Relaxed structures: Ba2PtPdGa6

Films of Ba2PtPdGa6 with (11-20) faces were cut to different thicknesses. Each has the bulk's composition, and bare surfaces. Indices refer to the conventional cell of the ordered crystal (R-3m). The in-plane lattice was held at the bulk's, and all atoms relaxed.

The (11-20) surface of Ba2PtPdGa6 (R-3m), 6.5 Å film, relaxed in r2SCAN:
20
Lattice="9.6656 -0.0149 0 -0.6887 7.044 0 0 0 18.888" pbc="T T F"
Ga 0.257 1.281 6.728
Ga 8.72 5.748 6.728
Ba 6.795 0.788 7.747
Ga 2.14 2.738 7.657
Pd 4.488 3.515 7.687
Ga 6.837 4.291 7.657
Ba 2.182 6.241 7.747
Pt -0.344 3.522 8.058
Ga 0.507 1.445 9.32
Ga 8.47 5.584 9.32
Ga 3.981 2.069 9.568
Ga 4.995 4.96 9.568
Pt 4.833 -0.007 10.83
Ba 7.359 2.712 11.141
Ba 1.618 4.317 11.141
Pd 0 0 11.201
Ga 2.348 0.777 11.231
Ga 6.629 6.253 11.231
Ga 4.232 2.234 12.16
Ga 4.745 4.796 12.16

The (11-20) surface of Ba2PtPdGa6 (R-3m), 6.5 Å film, relaxed in PBEsol:
20
Lattice="9.6022 -0.0018 0 -0.6747 6.9922 0 0 0 18.888" pbc="T T F"
Ga 0.225 1.278 6.721
Ga 8.702 5.712 6.721
Ga 2.127 2.76 7.637
Ga 6.801 4.231 7.637
Pd 4.464 3.495 7.675
Ba 6.76 0.752 7.822
Ba 2.167 6.239 7.822
Pt -0.337 3.496 8.037
Ga 0.497 1.421 9.318
Ga 8.431 5.569 9.318
Ga 3.967 2.074 9.57
Ga 4.961 4.917 9.57
Pt 4.801 -0.001 10.851
Ba 7.306 2.742 11.066
Ba 1.622 4.249 11.066
Pd 0 0 11.212
Ga 2.337 0.736 11.251
Ga 6.59 6.255 11.251
Ga 4.239 2.217 12.167
Ga 4.689 4.773 12.167

The (11-20) surface of Ba2PtPdGa6 (R-3m), 9.8 Å film, relaxed in r2SCAN:
30
Lattice="9.6656 -0.0149 0 -0.6887 7.044 0 0 0 22.1615" pbc="T T F"
Ga 0.301 1.281 6.546
Ga 8.676 5.748 6.546
Ga 2.167 2.698 7.591
Ga 6.81 4.331 7.591
Ba 6.819 0.825 7.717
Ba 2.158 6.204 7.717
Pt -0.344 3.522 7.907
Pd 4.488 3.515 7.878
Ga 0.441 1.391 9.118
Ga 8.536 5.638 9.118
Ga 4.073 2.011 9.706
Ga 4.904 5.018 9.706
Pd 0 0 11.081
Pt 4.833 -0.007 11.081
Ga 2.339 0.647 11.081
Ba 7.409 2.902 11.081
Ba 1.568 4.127 11.081
Ga 6.638 6.382 11.081
Ga 4.073 2.011 12.455
Ga 4.904 5.018 12.455
Ga 0.441 1.391 13.043
Ga 8.536 5.638 13.043
Pt -0.344 3.522 14.254
Pd 4.488 3.515 14.284
Ba 6.819 0.825 14.444
Ba 2.158 6.204 14.444
Ga 2.167 2.698 14.571
Ga 6.81 4.331 14.571
Ga 0.301 1.281 15.616
Ga 8.676 5.748 15.616

The (11-20) surface of Ba2PtPdGa6 (R-3m), 9.8 Å film, relaxed in PBEsol:
30
Lattice="9.6022 -0.0018 0 -0.6747 6.9922 0 0 0 22.1615" pbc="T T F"
Ga 0.269 1.275 6.556
Ga 8.658 5.715 6.556
Ga 2.153 2.725 7.576
Ga 6.775 4.265 7.576
Ba 6.786 0.787 7.81
Pd 4.464 3.495 7.849
Ba 2.142 6.203 7.81
Pt -0.337 3.496 7.901
Ga 0.435 1.4 9.136
Ga 8.492 5.591 9.136
Ga 4.072 2.03 9.71
Ga 4.856 4.96 9.71
Pd 0 0 11.081
Pt 4.801 -0.001 11.081
Ga 2.334 0.641 11.081
Ba 7.367 2.905 11.081
Ba 1.561 4.086 11.081
Ga 6.594 6.35 11.081
Ga 4.072 2.03 12.452
Ga 4.856 4.96 12.452
Ga 0.435 1.4 13.026
Ga 8.492 5.591 13.026
Pt -0.337 3.496 14.261
Pd 4.464 3.495 14.313
Ba 6.786 0.787 14.352
Ba 2.142 6.203 14.352
Ga 2.153 2.725 14.586
Ga 6.775 4.265 14.586
Ga 0.269 1.275 15.605
Ga 8.658 5.715 15.605

The (11-20) surface of Ba2PtPdGa6 (R-3m), 13.1 Å film, relaxed in r2SCAN:
40
Lattice="9.6656 -0.0149 0 -0.6887 7.044 0 0 0 25.4351" pbc="T T F"
Ga 0.298 1.28 6.611
Ga 8.679 5.749 6.611
Ga 2.144 2.692 7.639
Ga 6.833 4.337 7.639
Ba 6.803 0.843 7.677
Ba 2.174 6.186 7.677
Pd 4.488 3.515 7.775
Pt -0.344 3.522 7.981
Ga 0.425 1.347 9.185
Ga 8.552 5.682 9.185
Ga 4.048 2.009 9.6
Ga 4.929 5.02 9.6
Pt 4.833 -0.007 10.963
Ga 2.347 0.669 11.024
Ga 6.63 6.36 11.024
Ba 7.408 2.912 11.088
Ba 1.569 4.118 11.088
Pd 0 0 11.239
Ga 4.172 2.103 12.242
Ga 4.805 4.926 12.242
Ga 0.316 1.412 13.194
Ga 8.661 5.617 13.194
Pd 4.488 3.515 14.196
Ba 6.746 0.588 14.347
Ba 2.231 6.441 14.347
Ga 2.141 2.845 14.412
Ga 6.836 4.184 14.412
Pt -0.344 3.522 14.472
Ga 0.441 1.505 15.835
Ga 8.536 5.524 15.835
Ga 4.064 2.168 16.25
Ga 4.913 4.861 16.25
Pt 4.833 -0.007 17.454
Pd 0 0 17.66
Ga 2.344 0.823 17.796
Ba 7.351 2.657 17.758
Ba 1.626 4.372 17.758
Ga 6.632 6.206 17.796
Ga 4.19 2.235 18.824
Ga 4.787 4.794 18.824

The (11-20) surface of Ba2PtPdGa6 (R-3m), 13.1 Å film, relaxed in PBEsol:
40
Lattice="9.6022 -0.0018 0 -0.6747 6.9922 0 0 0 25.4351" pbc="T T F"
Ga 0.277 1.272 6.625
Ga 8.65 5.719 6.625
Ga 2.135 2.709 7.64
Ga 6.793 4.281 7.64
Ba 6.773 0.817 7.775
Pd 4.464 3.495 7.763
Ba 2.155 6.173 7.775
Pt -0.337 3.496 7.975
Ga 0.417 1.36 9.203
Ga 8.51 5.63 9.203
Ga 4.044 2.028 9.618
Ga 4.883 4.963 9.618
Pt 4.801 -0.001 10.973
Ga 2.337 0.658 11.035
Ga 6.59 6.333 11.035
Ba 7.358 2.915 11.108
Ba 1.569 4.075 11.108
Pd 0 0 11.229
Ga 4.161 2.085 12.264
Ga 4.766 4.905 12.264
Ga 0.303 1.41 13.171
Ga 8.625 5.581 13.171
Pd 4.464 3.495 14.206
Ba 6.708 0.578 14.327
Ba 2.22 6.412 14.327
Ga 2.127 2.837 14.4
Ga 6.801 4.153 14.4
Pt -0.337 3.496 14.462
Ga 0.419 1.467 15.817
Ga 8.508 5.523 15.817
Ga 4.046 2.135 16.232
Ga 4.881 4.855 16.232
Pt 4.801 -0.001 17.46
Pd 0 0 17.672
Ba 7.293 2.676 17.66
Ba 1.634 4.314 17.66
Ga 2.329 0.786 17.795
Ga 6.598 6.205 17.795
Ga 4.186 2.223 18.811
Ga 4.741 4.767 18.811
